Computed properties of AgIn2SnBi (P3m1)

This crystal was modelled from AuIn2SnBi (P3m1; itself made from Au3In2 by substitution) by replacing Au by Ag.

Method
We optimised the atoms and lattice with plane-wave r2SCAN in our DFT code, keeping the symmetry. For comparison we relaxed it with PBEsol (our DFT code), the machine-learned potential MACE-MPA-0 and OFR2 (VASP).

Computing times, on virtual CPUs of a shared AMD EPYC server
Method | k-points | One run
r2SCAN (our DFT code) | 10×10×5 | 65 s on 1 CPU
r2SCAN (VASP) | 10×10×5 | not given
PBEsol (our DFT code) | 10×10×5 | 37 s on 1 CPU
MS2 (GPAW) | 10×10×5 | not given
OFR2 (VASP) | 10×10×5 | not given
HSE06 (our DFT code) | 8×8×4 | 52 s on 4 CPUs
HISS (our DFT code) | 8×8×4 | 65 s on 4 CPUs
MACE-MPA-0 | n/a | under 1 s on 1 CPU
One run is the wall time to compute the 5-atom cell from scratch, at fixed geometry with those k-points, plus any analysis of its bands, orbitals and charges, which differs between methods.

OFR2 is an orbital-free form of r2SCAN, made for metals, which takes the density's Laplacian in place of the kinetic energy density. The density of states is a broadened average over interpolated bands, and can be 20% or more from the value at the Fermi level itself.

Structure
The crystal is trigonal (P3m1). Its primitive cell in extended XYZ format, in Å:
5
Lattice="4.5669 0 0 -2.2834 3.955 0 0 0 7.6361" pbc="T T T"
In 0 0 3.077
In 2.283 1.318 4.899
Sn 2.283 1.318 1.633
Ag 0 0 5.93
Bi 0 2.637 7.369

Properties
Formation energy (eV/atom): r2SCAN gives 0.075, PBEsol gives 0.055, MACE-MPA-0 gives 0.043, OFR2 gives 0.057
Volume per atom (Å³): r2SCAN gives 27.58, PBEsol gives 26.83, MACE-MPA-0 gives 28.68, OFR2 gives 26.80
Bulk modulus (GPa): PBEsol gives 52, MACE-MPA-0 gives 40
Density of states at E_F (states/eV per atom): r2SCAN gives 0.44, PBEsol gives 0.46, OFR2 gives 0.46
Highest phonon at Γ (cm⁻¹): r2SCAN gives 131, PBEsol gives 135, MACE-MPA-0 gives 114

It has no band gap in r2SCAN. It has none in HSE06 or HISS either.

Stability
At 0 K, r2SCAN finds no imaginary vibration at the zone centre. In r2SCAN it is unstable against its elements.